Crystal record: Li5Co2Fe5O12 (C2)

The starting structure is Materials Project mp-850359.

Method
VASP relaxed the atoms and the lattice in PBE+U, with PBE PAW potentials (Li_sv, O, Fe_pv, Co), a 520 eV cutoff, Gaussian smearing of 0.05 eV, U = 5.3 eV on Fe d, U = 3.32 eV on Co d and 5×5×3 k-points along the computed cell's own vectors. r2SCAN was run once at that geometry, with no U, from the same starting spins. The spins are collinear and spin–orbit coupling is left out, so no moment has an orbital part. An atom's moment is the part within a sphere round it, so the atoms' moments needn't add up to the cell's. In a test, such moments on V to Ni lay typically 0.2 to 0.4 μB from measured ordered moments. In a test, a search of spin orders like the one below ended with antiparallel spins for three in four known antiferromagnets, and with parallel ones for seven in eight ferromagnets.

Computing times, on virtual CPUs of a shared Intel Xeon server
Method | k-points | Work | Runs | Total CPU time
PBE+U (VASP) | 5×5×3 | 1 cell of 24 atoms, relaxed | 13 | 17 h
r2SCAN (VASP) | 5×5×3 | 1 cell of 24 atoms, fixed geometry | 1 | 3.1 h
A total includes any relaxation, mostly from another method's geometry, and further runs for band edges, spin states, other properties or references, whose cells and meshes can differ.

The PBE+U formation energy is against the pure elements, each relaxed by the same method but with no U on Fe or Co. It includes the fitted corrections of Wang et al. (2021) that the Materials Project uses: −0.687 eV for each O, −2.256 eV for each Fe and −1.638 eV for each Co. In a test on known compounds, such values lay typically 0.05 eV per atom from measured enthalpies, and over 0.18 in one case of ten. It doesn't show whether the crystal is stable against other compounds.

Results
Net spin moment of the 24-atom cell: PBE+U gives 31.00 μB, r2SCAN gives 31.00 μB
Formation energy: PBE+U gives −1.814 eV/atom
Volume: PBE+U gives 9.38 Å³ per atom

In PBE+U the state given has parallel spins, and a gap at the computed k-points. Its spins started with sizes of 5 μB on Fe and 4 μB on Co. The crystal was first relaxed from a start with parallel spins, and two other patterns of signs were then tried at that geometry. The first state is the one given. The nearest other had antiparallel spins that don't cancel, with a net moment of 11.00 μB for this cell, and lay 144 meV per atom of Co or Fe above it. An order that wasn't tried may lie lower. The same was done from low starting moments on Co, which ended 15 meV per atom higher, with up to 1.0 μB on Co. The relaxation kept the symmetry of the atoms and their starting spins. Any distortions of under 0.02 Å were then averaged out.

Structure
The crystal is monoclinic (C2). Its 24-atom cell in POSCAR format:
Li5Co2Fe5O12
1.0
2.6022 -4.4587 0.0079
2.6022 4.4587 0.0079
-1.6929 0 9.7011
Li O Fe Co
5 12 5 2
Direct
0.6611 0.8323 0.7382
0.8451 0.6815 0.264
0.1677 0.3389 0.2618
0.3185 0.1549 0.736
0.919 0.081 0.5
0.2339 0.0548 0.3756
0.9452 0.7661 0.6244
0.3555 0.8517 0.8784
0.1483 0.6445 0.1216
0.5404 0.7118 0.3756
0.2882 0.4596 0.6244
0.7265 0.5574 0.8834
0.4426 0.2735 0.1166
0.8515 0.3686 0.3721
0.6314 0.1485 0.6279
0.0569 0.2212 0.8801
0.7788 0.9431 0.1199
0.0831 0.9169 0
0.5123 0.0043 0.2621
0.9957 0.4877 0.7379
0.4211 0.5789 0
0.5758 0.4242 0.5
0.25 0.75 0.5
0.7512 0.2488 0

Spin moments in μB, in the same order of atoms:
PBE+U: 0.00 0.00 0.00 0.00 0.00 0.27 0.27 0.29 0.29 0.24 0.24 0.27 0.27 0.26 0.26 0.26 0.26 4.29 4.30 4.30 4.29 4.30 2.76 2.74
r2SCAN: 0.00 0.00 0.00 0.00 0.00 0.34 0.34 0.36 0.36 0.32 0.32 0.34 0.34 0.34 0.34 0.33 0.33 4.11 4.11 4.11 4.11 4.11 2.80 2.76